Relaxed structures: MoFe3Si2

A uniaxial stress strained MoFe3Si2 along [001]. Positive strain is tensile. Indices refer to the conventional cell of the ordered crystal (P4/mmm). The atoms and the rest of the lattice relaxed, so that the only stress is the imposed one.

MoFe3Si2 (P4/mmm), relaxed in LDA (VASP):
{"group": "P4/mmm", "cell": {"a": 2.698, "c": 8.887}, "sites": [["Fe", "1d", 0.5, 0.5, 0.5], ["Fe", "2h", 0.5, 0.5, 0.1968], ["Mo", "1a", 0, 0, 0], ["Si", "2g", 0, 0, 0.3441]]}

MoFe3Si2 (P4/mmm), relaxed in HSE06 (our DFT code):
{"group": "P4/mmm", "cell": {"a": 2.694, "c": 8.929}, "sites": [["Fe", "1d", 0.5, 0.5, 0.5], ["Fe", "2h", 0.5, 0.5, 0.1998], ["Mo", "1a", 0, 0, 0], ["Si", "2g", 0, 0, 0.3445]]}

MoFe3Si2 (P4/mmm), relaxed in HISS (our DFT code):
{"group": "P4/mmm", "cell": {"a": 2.677, "c": 8.882}, "sites": [["Fe", "1d", 0.5, 0.5, 0.5], ["Fe", "2h", 0.5, 0.5, 0.2005], ["Mo", "1a", 0, 0, 0], ["Si", "2g", 0, 0, 0.3448]]}

MoFe3Si2 (P4/mmm), relaxed in vdW-DF-C09 (SIESTA):
{"group": "P4/mmm", "cell": {"a": 2.722, "c": 8.977}, "sites": [["Fe", "1d", 0.5, 0.5, 0.5], ["Fe", "2h", 0.5, 0.5, 0.1965], ["Mo", "1a", 0, 0, 0], ["Si", "2g", 0, 0, 0.3441]]}

MoFe3Si2 (P4/mmm), -0.8% uniaxial strain along [001], relaxed in r2SCAN (our DFT code):
{"group": "P4/mmm", "cell": {"a": 2.721, "c": 8.889}, "sites": [["Fe", "1d", 0.5, 0.5, 0.5], ["Fe", "2h", 0.5, 0.5, 0.1983], ["Mo", "1a", 0, 0, 0], ["Si", "2g", 0, 0, 0.3449]]}

MoFe3Si2 (P4/mmm), -0.8% uniaxial strain along [001], relaxed in PBEsol (our DFT code):
{"group": "P4/mmm", "cell": {"a": 2.719, "c": 8.874}, "sites": [["Fe", "1d", 0.5, 0.5, 0.5], ["Fe", "2h", 0.5, 0.5, 0.1972], ["Mo", "1a", 0, 0, 0], ["Si", "2g", 0, 0, 0.3442]]}

MoFe3Si2 (P4/mmm), -0.8% uniaxial strain along [001], relaxed in LDA (VASP):
{"group": "P4/mmm", "cell": {"a": 2.705, "c": 8.817}, "sites": [["Fe", "1d", 0.5, 0.5, 0.5], ["Fe", "2h", 0.5, 0.5, 0.1966], ["Mo", "1a", 0, 0, 0], ["Si", "2g", 0, 0, 0.3439]]}

MoFe3Si2 (P4/mmm), -0.8% uniaxial strain along [001], relaxed in MS-B86bl (VASP):
{"group": "P4/mmm", "cell": {"a": 2.725, "c": 8.913}, "sites": [["Fe", "1d", 0.5, 0.5, 0.5], ["Fe", "2h", 0.5, 0.5, 0.1977], ["Mo", "1a", 0, 0, 0], ["Si", "2g", 0, 0, 0.3446]]}

MoFe3Si2 (P4/mmm), -0.8% uniaxial strain along [001], relaxed in HSE06 (our DFT code):
{"group": "P4/mmm", "cell": {"a": 2.699, "c": 8.859}, "sites": [["Fe", "1d", 0.5, 0.5, 0.5], ["Fe", "2h", 0.5, 0.5, 0.1996], ["Mo", "1a", 0, 0, 0], ["Si", "2g", 0, 0, 0.3443]]}

MoFe3Si2 (P4/mmm), -0.8% uniaxial strain along [001], relaxed in HISS (our DFT code):
{"group": "P4/mmm", "cell": {"a": 2.682, "c": 8.815}, "sites": [["Fe", "1d", 0.5, 0.5, 0.5], ["Fe", "2h", 0.5, 0.5, 0.2003], ["Mo", "1a", 0, 0, 0], ["Si", "2g", 0, 0, 0.3447]]}

MoFe3Si2 (P4/mmm), -0.8% uniaxial strain along [001], relaxed in vdW-DF-C09 (SIESTA):
{"group": "P4/mmm", "cell": {"a": 2.728, "c": 8.929}, "sites": [["Fe", "1d", 0.5, 0.5, 0.5], ["Fe", "2h", 0.5, 0.5, 0.1963], ["Mo", "1a", 0, 0, 0], ["Si", "2g", 0, 0, 0.3439]]}

MoFe3Si2 (P4/mmm), +0.8% uniaxial strain along [001], relaxed in r2SCAN (our DFT code):
{"group": "P4/mmm", "cell": {"a": 2.708, "c": 9.032}, "sites": [["Fe", "1d", 0.5, 0.5, 0.5], ["Fe", "2h", 0.5, 0.5, 0.1988], ["Mo", "1a", 0, 0, 0], ["Si", "2g", 0, 0, 0.3452]]}

MoFe3Si2 (P4/mmm), +0.8% uniaxial strain along [001], relaxed in PBEsol (our DFT code):
{"group": "P4/mmm", "cell": {"a": 2.705, "c": 9.017}, "sites": [["Fe", "1d", 0.5, 0.5, 0.5], ["Fe", "2h", 0.5, 0.5, 0.1976], ["Mo", "1a", 0, 0, 0], ["Si", "2g", 0, 0, 0.3445]]}

MoFe3Si2 (P4/mmm), +0.8% uniaxial strain along [001], relaxed in LDA (VASP):
{"group": "P4/mmm", "cell": {"a": 2.691, "c": 8.959}, "sites": [["Fe", "1d", 0.5, 0.5, 0.5], ["Fe", "2h", 0.5, 0.5, 0.197], ["Mo", "1a", 0, 0, 0], ["Si", "2g", 0, 0, 0.3442]]}

MoFe3Si2 (P4/mmm), +0.8% uniaxial strain along [001], relaxed in MS-B86bl (VASP):
{"group": "P4/mmm", "cell": {"a": 2.712, "c": 9.057}, "sites": [["Fe", "1d", 0.5, 0.5, 0.5], ["Fe", "2h", 0.5, 0.5, 0.1982], ["Mo", "1a", 0, 0, 0], ["Si", "2g", 0, 0, 0.345]]}

MoFe3Si2 (P4/mmm), +0.8% uniaxial strain along [001], relaxed in HSE06 (our DFT code):
{"group": "P4/mmm", "cell": {"a": 2.688, "c": 9.002}, "sites": [["Fe", "1d", 0.5, 0.5, 0.5], ["Fe", "2h", 0.5, 0.5, 0.2], ["Mo", "1a", 0, 0, 0], ["Si", "2g", 0, 0, 0.3446]]}

MoFe3Si2 (P4/mmm), +0.8% uniaxial strain along [001], relaxed in HISS (our DFT code):
{"group": "P4/mmm", "cell": {"a": 2.672, "c": 8.957}, "sites": [["Fe", "1d", 0.5, 0.5, 0.5], ["Fe", "2h", 0.5, 0.5, 0.2007], ["Mo", "1a", 0, 0, 0], ["Si", "2g", 0, 0, 0.345]]}

MoFe3Si2 (P4/mmm), +0.8% uniaxial strain along [001], relaxed in vdW-DF-C09 (SIESTA):
{"group": "P4/mmm", "cell": {"a": 2.715, "c": 9.073}, "sites": [["Fe", "1d", 0.5, 0.5, 0.5], ["Fe", "2h", 0.5, 0.5, 0.1966], ["Mo", "1a", 0, 0, 0], ["Si", "2g", 0, 0, 0.3442]]}

MoFe3Si2 (P4/mmm), +1.6% uniaxial strain along [001], relaxed in r2SCAN (our DFT code):
{"group": "P4/mmm", "cell": {"a": 2.702, "c": 9.104}, "sites": [["Fe", "1d", 0.5, 0.5, 0.5], ["Fe", "2h", 0.5, 0.5, 0.199], ["Mo", "1a", 0, 0, 0], ["Si", "2g", 0, 0, 0.3454]]}

MoFe3Si2 (P4/mmm), +1.6% uniaxial strain along [001], relaxed in PBEsol (our DFT code):
{"group": "P4/mmm", "cell": {"a": 2.698, "c": 9.089}, "sites": [["Fe", "1d", 0.5, 0.5, 0.5], ["Fe", "2h", 0.5, 0.5, 0.1978], ["Mo", "1a", 0, 0, 0], ["Si", "2g", 0, 0, 0.3447]]}

MoFe3Si2 (P4/mmm), +1.6% uniaxial strain along [001], relaxed in LDA (VASP):
{"group": "P4/mmm", "cell": {"a": 2.684, "c": 9.03}, "sites": [["Fe", "1d", 0.5, 0.5, 0.5], ["Fe", "2h", 0.5, 0.5, 0.1972], ["Mo", "1a", 0, 0, 0], ["Si", "2g", 0, 0, 0.3444]]}

MoFe3Si2 (P4/mmm), +1.6% uniaxial strain along [001], relaxed in MS-B86bl (VASP):
{"group": "P4/mmm", "cell": {"a": 2.707, "c": 9.129}, "sites": [["Fe", "1d", 0.5, 0.5, 0.5], ["Fe", "2h", 0.5, 0.5, 0.1984], ["Mo", "1a", 0, 0, 0], ["Si", "2g", 0, 0, 0.3452]]}

MoFe3Si2 (P4/mmm), +1.6% uniaxial strain along [001], relaxed in HSE06 (our DFT code):
{"group": "P4/mmm", "cell": {"a": 2.683, "c": 9.074}, "sites": [["Fe", "1d", 0.5, 0.5, 0.5], ["Fe", "2h", 0.5, 0.5, 0.2002], ["Mo", "1a", 0, 0, 0], ["Si", "2g", 0, 0, 0.3447]]}

MoFe3Si2 (P4/mmm), +1.6% uniaxial strain along [001], relaxed in HISS (our DFT code):
{"group": "P4/mmm", "cell": {"a": 2.666, "c": 9.028}, "sites": [["Fe", "1d", 0.5, 0.5, 0.5], ["Fe", "2h", 0.5, 0.5, 0.2011], ["Mo", "1a", 0, 0, 0], ["Si", "2g", 0, 0, 0.3453]]}

MoFe3Si2 (P4/mmm), +1.6% uniaxial strain along [001], relaxed in vdW-DF-C09 (SIESTA):
{"group": "P4/mmm", "cell": {"a": 2.709, "c": 9.145}, "sites": [["Fe", "1d", 0.5, 0.5, 0.5], ["Fe", "2h", 0.5, 0.5, 0.1965], ["Mo", "1a", 0, 0, 0], ["Si", "2g", 0, 0, 0.3444]]}

MoFe3Si2 (P4/mmm), +1.6% uniaxial strain along [001], other dimensions held, relaxed in r2SCAN (our DFT code):
{"group": "P4/mmm", "cell": {"a": 2.715, "c": 9.104}, "sites": [["Fe", "1d", 0.5, 0.5, 0.5], ["Fe", "2h", 0.5, 0.5, 0.199], ["Mo", "1a", 0, 0, 0], ["Si", "2g", 0, 0, 0.3453]]}

MoFe3Si2 (P4/mmm), +1.6% uniaxial strain along [001], other dimensions held, relaxed in PBEsol (our DFT code):
{"group": "P4/mmm", "cell": {"a": 2.712, "c": 9.089}, "sites": [["Fe", "1d", 0.5, 0.5, 0.5], ["Fe", "2h", 0.5, 0.5, 0.1978], ["Mo", "1a", 0, 0, 0], ["Si", "2g", 0, 0, 0.3446]]}

MoFe3Si2 (P4/mmm), +1.6% uniaxial strain along [001], other dimensions held, relaxed in LDA (VASP):
{"group": "P4/mmm", "cell": {"a": 2.698, "c": 9.03}, "sites": [["Fe", "1d", 0.5, 0.5, 0.5], ["Fe", "2h", 0.5, 0.5, 0.1972], ["Mo", "1a", 0, 0, 0], ["Si", "2g", 0, 0, 0.3443]]}

MoFe3Si2 (P4/mmm), +1.6% uniaxial strain along [001], other dimensions held, relaxed in MS-B86bl (VASP):
{"group": "P4/mmm", "cell": {"a": 2.718, "c": 9.129}, "sites": [["Fe", "1d", 0.5, 0.5, 0.5], ["Fe", "2h", 0.5, 0.5, 0.1984], ["Mo", "1a", 0, 0, 0], ["Si", "2g", 0, 0, 0.3451]]}

MoFe3Si2 (P4/mmm), +1.6% uniaxial strain along [001], other dimensions held, relaxed in HSE06 (our DFT code):
{"group": "P4/mmm", "cell": {"a": 2.694, "c": 9.074}, "sites": [["Fe", "1d", 0.5, 0.5, 0.5], ["Fe", "2h", 0.5, 0.5, 0.2002], ["Mo", "1a", 0, 0, 0], ["Si", "2g", 0, 0, 0.3446]]}

MoFe3Si2 (P4/mmm), +1.6% uniaxial strain along [001], other dimensions held, relaxed in HISS (our DFT code):
{"group": "P4/mmm", "cell": {"a": 2.677, "c": 9.028}, "sites": [["Fe", "1d", 0.5, 0.5, 0.5], ["Fe", "2h", 0.5, 0.5, 0.201], ["Mo", "1a", 0, 0, 0], ["Si", "2g", 0, 0, 0.3452]]}

MoFe3Si2 (P4/mmm), +1.6% uniaxial strain along [001], other dimensions held, relaxed in vdW-DF-C09 (SIESTA):
{"group": "P4/mmm", "cell": {"a": 2.72, "c": 9.145}, "sites": [["Fe", "1d", 0.5, 0.5, 0.5], ["Fe", "2h", 0.5, 0.5, 0.1965], ["Mo", "1a", 0, 0, 0], ["Si", "2g", 0, 0, 0.3443]]}
